Relaxed structures: ZnSiAs2

In ZnSiAs2, a fraction x of the Zn atoms was replaced by Cd. Every composition used one cell of 16 atoms with 4 of these sites, and the atoms and the lattice relaxed.

Zn3CdSi4As8 (C2), relaxed in PBEsol (VASP):
{"group": "C2", "cell": {"a": 8.008, "b": 10.963, "c": 8.009, "beta": 90.03}, "sites": [["As", "4c", 0.0044, 0.1316, 0.7673], ["As", "4c", 0.0071, 0.6236, 0.2557], ["As", "4c", 0.2348, 0.3677, 0.5059], ["As", "4c", 0.2422, 0.8771, 0.0059], ["Cd", "2b", 0, 0.0011, 0.5], ["Si", "2a", 0, 0.0016, 0], ["Si", "2b", 0, 0.4981, 0.5], ["Si", "4c", 0.25, 0.25, 0.7535], ["Zn", "2a", 0, 0.4991, 0], ["Zn", "4c", 0.2459, 0.7501, 0.7539]]}

Zn3CdSi4As8 (C2), relaxed in r2SCAN (VASP):
{"group": "C2", "cell": {"a": 8.03, "b": 10.958, "c": 8.034, "beta": 90.03}, "sites": [["As", "4c", 0.0059, 0.1315, 0.7687], ["As", "4c", 0.0082, 0.6237, 0.2569], ["As", "4c", 0.2334, 0.3677, 0.5077], ["As", "4c", 0.2409, 0.877, 0.0067], ["Cd", "2b", 0, 0.0011, 0.5], ["Si", "2a", 0, 0.0017, 0], ["Si", "2b", 0, 0.4982, 0.5], ["Si", "4c", 0.2499, 0.25, 0.7538], ["Zn", "2a", 0, 0.4989, 0], ["Zn", "4c", 0.2465, 0.7501, 0.7532]]}

ZnCdSi2As4 (C2), relaxed in HSE06 (VASP):
{"group": "C2", "cell": {"a": 8.151, "b": 10.963, "c": 5.764, "beta": 135.0}, "sites": [["As", "4c", 0.2214, 0.3797, 0.9612], ["As", "4c", 0.2399, 0.1203, 0.5185], ["Cd", "2b", 0, 0.75, 0.5], ["Si", "2a", 0, 0.5, 0], ["Si", "2b", 0, 0.25, 0.5], ["Zn", "2a", 0, 0, 0]]}

ZnCdSi2As4 (C2), relaxed in PBEsol (VASP):
{"group": "C2", "cell": {"a": 8.107, "b": 10.979, "c": 5.733, "beta": 134.99}, "sites": [["As", "4c", 0.226, 0.6199, 0.487], ["As", "4c", 0.239, 0.88, 0.965], ["Cd", "2b", 0, 0.25, 0.5], ["Si", "2a", 0, 0.5, 0], ["Si", "2b", 0, 0.75, 0.5], ["Zn", "2a", 0, 0, 0]]}

ZnCdSi2As4 (C2), relaxed in r2SCAN (VASP):
{"group": "C2", "cell": {"a": 8.138, "b": 10.971, "c": 5.754, "beta": 134.99}, "sites": [["As", "4c", 0.223, 0.6199, 0.9621], ["As", "4c", 0.2388, 0.88, 0.5156], ["Cd", "2b", 0, 0.2499, 0.5], ["Si", "2a", 0, 0.4998, 0], ["Si", "2b", 0, 0.7499, 0.5], ["Zn", "2a", 0, 0.0004, 0]]}

ZnCd3Si4As8 (C2), relaxed in PBEsol (VASP):
{"group": "C2", "cell": {"a": 8.213, "b": 10.987, "c": 8.215, "beta": 90.03}, "sites": [["As", "4c", 0.016, 0.8733, 0.2683], ["As", "4c", 0.0199, 0.3816, 0.7572], ["As", "4c", 0.2336, 0.6273, 0.018], ["As", "4c", 0.2411, 0.1178, 0.5181], ["Cd", "2a", 0, 0.9989, 0], ["Cd", "4c", 0.2447, 0.2499, 0.2539], ["Si", "2a", 0, 0.502, 0], ["Si", "2b", 0, 0.9984, 0.5], ["Si", "4c", 0.2497, 0.75, 0.2537], ["Zn", "2b", 0, 0.5007, 0.5]]}

ZnCd3Si4As8 (C2), relaxed in r2SCAN (VASP):
{"group": "C2", "cell": {"a": 8.252, "b": 10.967, "c": 8.255, "beta": 90.02}, "sites": [["As", "4c", 0.0179, 0.8738, 0.2699], ["As", "4c", 0.0212, 0.3812, 0.7589], ["As", "4c", 0.2317, 0.6274, 0.0198], ["As", "4c", 0.2398, 0.1178, 0.5195], ["Cd", "2a", 0, 0.9993, 0], ["Cd", "4c", 0.2456, 0.2499, 0.2536], ["Si", "2a", 0, 0.502, 0], ["Si", "2b", 0, 0.9986, 0.5], ["Si", "4c", 0.2494, 0.75, 0.2539], ["Zn", "2b", 0, 0.4999, 0.5]]}
